Crystal record: Ho4DyMn2Sb (I4/mcm)

The starting structure is that of Ho5Co2Bi (I4/mcm), with the Ho on one of its sites replaced by Dy, Co replaced by Mn, and Bi replaced by Sb.

Method
VASP relaxed the atoms and the lattice in PBE, with PBE PAW potentials (Mn_pv, Sb, Dy_3, Ho_3), a 520 eV cutoff, Gaussian smearing of 0.1 eV and 5×5×5 k-points along the computed cell's own vectors. The spins are collinear and spin–orbit coupling is left out, so no moment has an orbital part. An atom's moment is the part within a sphere round it, so the atoms' moments needn't add up to the cell's. In a test, such moments on V to Ni lay typically 0.2 to 0.4 μB from measured ordered moments. In a test, a search of spin orders like the one below ended with antiparallel spins for three in four known antiferromagnets, and with parallel ones for seven in eight ferromagnets.

Computing times, on virtual CPUs of a shared Intel Xeon server
Method | k-points | Work | Runs | Total CPU time
PBE (VASP) | 5×5×5 | 1 cell of 16 atoms, relaxed | 7 | 6.3 h
A total includes any relaxation, mostly from another method's geometry, and further runs for band edges, spin states, other properties or references, whose cells and meshes can differ.

The 4f electrons of Dy are frozen in the core, as in Dy³⁺, so no computed moment includes theirs. By Hund's rules the free ion has 10 μB, from spin and orbit together, and a crystal's field can lower that. The 4f electrons of Ho are frozen in the core, as in Ho³⁺, so no computed moment includes theirs. By Hund's rules the free ion has 10 μB, from spin and orbit together, and a crystal's field can lower that. The PBE formation energy is against the pure elements, each relaxed by the same method, and has no fitted corrections. In a test on known compounds, such values lay typically 0.05 eV per atom from measured enthalpies, and over 0.18 in one case of ten. It doesn't show whether the crystal is stable against other compounds.

Structure
The crystal is tetragonal (I4/mcm). Its 16-atom cell in extended XYZ format, in Å:
16
Lattice="-3.851 3.851 6.7714 3.851 -3.851 6.7714 3.851 3.851 -6.7714" pbc="T T T"
Mn 4.811 0.96 0
Mn -0.96 2.891 6.771
Mn 2.891 0.96 6.771
Mn 0.96 2.891 0
Sb 0 0 3.386
Sb 0 0 10.157
Dy 0 0 0
Dy 0 0 6.771
Ho 1.237 2.614 4.835
Ho 2.614 -1.237 8.708
Ho 1.237 5.088 1.936
Ho 1.237 5.088 -1.936
Ho 2.614 1.237 -1.936
Ho 2.614 1.237 1.936
Ho 2.614 -1.237 4.835
Ho 1.237 2.614 8.708

Spin moments in μB, without the 4f electrons of Dy and Ho, in the same order of atoms:
PBE: 2.93 2.93 2.93 2.93 0.04 0.04 −0.38 −0.38 −0.25 −0.25 −0.25 −0.25 −0.25 −0.25 −0.25 −0.25

Results
Net spin moment of the 16-atom cell, without the 4f electrons of Dy and Ho: PBE gives 8.82 μB
Formation energy: PBE gives −0.225 eV/atom
Volume: PBE gives 25.11 Å³ per atom

In PBE the state given has antiparallel spins that don't cancel, and no gap or one of under 0.1 eV. Its spins started with sizes of 4 μB on Mn. The crystal was first relaxed from a start with parallel spins, and two other patterns of signs were then tried at that geometry. The first state is the one given. The nearest other had antiparallel spins that cancel, and lay 95 meV per atom of Mn above it. An order that wasn't tried may lie lower. The relaxation kept the symmetry of the atoms and their starting spins. Any distortions of under 0.02 Å were then averaged out.